Relaxed structures: SnS2

In SnS2, one S atom in 16 (site 1 of 2) was replaced by N or Br. All runs used one cell of 24 atoms, in which the atoms and the lattice relaxed.

N substituting for S (site 1 of 2) in SnS2 (P63mc), 1 in 16, spin-polarized, relaxed in PBE+D3(BJ) (VASP):
{"group": "P3m1", "cell": {"a": 7.299, "c": 11.532}, "sites": [["N", "1a", 0, 0, 0.7001], ["S", "1b", "1/3", "2/3", 0.2534], ["S", "1c", "2/3", "1/3", 0.505], ["S", "1c", "2/3", "1/3", 0.9964], ["S", "3d", 0.0044, 0.5022, 0.7575], ["S", "3d", 0.1651, 0.3302, 0.9972], ["S", "3d", 0.1676, 0.3352, 0.4982], ["S", "3d", 0.3353, 0.1676, 0.2548], ["Sn", "1a", 0, 0, 0.1285], ["Sn", "1b", "1/3", "2/3", 0.6251], ["Sn", "3d", 0.3272, 0.1636, 0.631], ["Sn", "3d", 0.5002, 0.0005, 0.1251]]}

Br substituting for S (site 1 of 2) in SnS2 (P63mc), 1 in 16, relaxed in PBE+D3(BJ) (VASP):
{"group": "P3m1", "cell": {"a": 7.38, "c": 11.756}, "sites": [["Br", "1a", 0, 0, 0.7686], ["S", "1b", "1/3", "2/3", 0.2553], ["S", "1c", "2/3", "1/3", 0.0037], ["S", "1c", "2/3", "1/3", 0.4842], ["S", "3d", 0.1666, 0.3332, 0.4966], ["S", "3d", 0.1676, 0.3353, 0.0039], ["S", "3d", 0.3322, 0.1661, 0.254], ["S", "3d", 0.5016, 0.0031, 0.7468], ["Sn", "1a", 0, 0, 0.1282], ["Sn", "1b", "1/3", "2/3", 0.625], ["Sn", "3d", 0.3465, 0.1732, 0.6142], ["Sn", "3d", 0.5001, 0.0003, 0.1295]]}
